Crystal record: Sn2Pb4SiO8 (I-4m2)

This crystal was modelled from Sn6SiO8 (F-43m) by replacing 66.7% of the Sn by Pb in an ordered pattern.

We optimised the atoms and lattice with plane-wave r2SCAN in our DFT code, keeping the symmetry. We then ran the hybrid HSE06 (VASP) on the result. For comparison we relaxed it with PBEsol (our DFT code).

Computing times, on virtual CPUs of a shared AMD EPYC server
Method | k-points | One run
r2SCAN (our DFT code) | 5×5×5 | 84 s on 1 CPU
PBEsol (our DFT code) | 5×5×5 | 52 s on 1 CPU
r2SCAN+rVV10 (our DFT code) | 5×5×5 | 51 s on 1 CPU
HSE06 (VASP) | 3×3×3 | not given
DD-RSH-CAM (our DFT code) | 3×3×3 | 86 s on 2 CPUs
One run is the wall time to compute the 15-atom cell from scratch, at fixed geometry with those k-points, plus any analysis of its bands, orbitals and charges, which differs between methods. One run of DD-RSH-CAM (our DFT code) leaves out the run for its permittivity.

A machine-learned potential finds that this structure, once disturbed, distorts and gains at least 9 meV per atom. Spin-orbit coupling is left out of the properties listed below, though the crystal holds Pb.

The crystal is tetragonal (I-4m2). Its primitive cell in POSCAR format:
Sn2Pb4SiO8
1.0
0 5.2334 5.2334
5.3356 0 5.2334
5.3356 5.2334 0
O Si Sn Pb
8 1 2 4
Direct
0.1582 0.1601 0.1601
0.5215 0.1601 0.1601
0.1601 0.1582 0.5215
0.1601 0.5215 0.1582
0.8978 0.8919 0.8919
0.3184 0.8919 0.8919
0.8919 0.8978 0.3184
0.8919 0.3184 0.8978
0.25 0.25 0.25
0.7677 0.2323 0.2323
0.2323 0.7677 0.7677
0.751 0.249 0.751
0.249 0.751 0.249
0.751 0.751 0.249
0.249 0.249 0.751

At 0 K, r2SCAN finds it unstable, with imaginary vibration at the zone centre (down to 80i cm⁻¹).

Property | r2SCAN | HSE06 | PBEsol
Band gap (eV) | 2.02 | 2.46 | 1.54
Formation energy (eV/atom) | −1.644 | n/a | −1.526
Volume per atom (Å³) | 19.48 | n/a | 19.12
Harmonic-mean electron mass (m_e) | 0.475 | n/a | 0.446

In r2SCAN the gap is indirect; the valence edge is mainly O p and Sn s; the conduction edge is mainly Pb p and Sn p.